Relaxed structures: Co

In pure Co, every Co atom was replaced by Ni, Rh, Pd or Ir. Each began in the structure of Co, and the atoms and the lattice relaxed within its symmetry.

Co (Fd-3m), spin-polarized, relaxed in PBE (our DFT code):
{"group": "Fd-3m", "origin": 2, "cell": {"a": 6.512}, "sites": [["Co", "8a", 0.125, 0.125, 0.125], ["Co", "16d", 0, 0, 0.5]]}

Co (Fd-3m), spin-polarized, relaxed in r2SCAN (our DFT code):
{"group": "Fd-3m", "origin": 2, "cell": {"a": 6.467}, "sites": [["Co", "8a", 0.125, 0.125, 0.125], ["Co", "16d", 0, 0, 0.5]]}

Ni (Fd-3m), spin-polarized, unstable to distortion according to a learned potential, relaxed in PBE (our DFT code):
{"group": "Fd-3m", "origin": 2, "cell": {"a": 6.506}, "sites": [["Ni", "8a", 0.125, 0.125, 0.125], ["Ni", "16d", 0, 0, 0.5]]}

Ni (Fd-3m), spin-polarized, unstable to distortion according to a learned potential, relaxed in r2SCAN (our DFT code) (doubtful):
{"group": "Fd-3m", "origin": 2, "cell": {"a": 6.446}, "sites": [["Ni", "8a", 0.125, 0.125, 0.125], ["Ni", "16d", 0, 0, 0.5]]}

Rh (Fd-3m), spin-polarized, unstable to distortion according to a learned potential, relaxed in PBE (our DFT code):
{"group": "Fd-3m", "origin": 2, "cell": {"a": 7.13}, "sites": [["Rh", "8a", 0.125, 0.125, 0.125], ["Rh", "16d", 0, 0, 0.5]]}

Rh (Fd-3m), spin-polarized, unstable to distortion according to a learned potential, relaxed in LDA (VASP) (doubtful):
{"group": "Fd-3m", "origin": 2, "cell": {"a": 6.967}, "sites": [["Rh", "8a", 0.125, 0.125, 0.125], ["Rh", "16d", 0, 0, 0.5]]}

Rh (Fd-3m), spin-polarized, unstable to distortion according to a learned potential, relaxed in r2SCAN (our DFT code) (doubtful):
{"group": "Fd-3m", "origin": 2, "cell": {"a": 7.102}, "sites": [["Rh", "8a", 0.125, 0.125, 0.125], ["Rh", "16d", 0, 0, 0.5]]}

Pd (Fd-3m), unstable to distortion according to a learned potential, relaxed in PBE (our DFT code):
{"group": "Fd-3m", "origin": 2, "cell": {"a": 7.304}, "sites": [["Pd", "8a", 0.125, 0.125, 0.125], ["Pd", "16d", 0, 0, 0.5]]}

Pd (Fd-3m), unstable to distortion according to a learned potential, relaxed in LDA (VASP):
{"group": "Fd-3m", "origin": 2, "cell": {"a": 7.112}, "sites": [["Pd", "8a", 0.125, 0.125, 0.125], ["Pd", "16d", 0, 0, 0.5]]}

Ir (Fd-3m), unstable to distortion according to a learned potential, relaxed in PBE (our DFT code):
{"group": "Fd-3m", "origin": 2, "cell": {"a": 7.212}, "sites": [["Ir", "8a", 0.125, 0.125, 0.125], ["Ir", "16d", 0, 0, 0.5]]}

Ir (Fd-3m), unstable to distortion according to a learned potential, relaxed in LDA (VASP):
{"group": "Fd-3m", "origin": 2, "cell": {"a": 7.118}, "sites": [["Ir", "8a", 0.125, 0.125, 0.125], ["Ir", "16d", 0, 0, 0.5]]}

Ir (Fd-3m), unstable to distortion according to a learned potential, relaxed in r2SCAN (our DFT code):
{"group": "Fd-3m", "origin": 2, "cell": {"a": 7.158}, "sites": [["Ir", "8a", 0.125, 0.125, 0.125], ["Ir", "16d", 0, 0, 0.5]]}
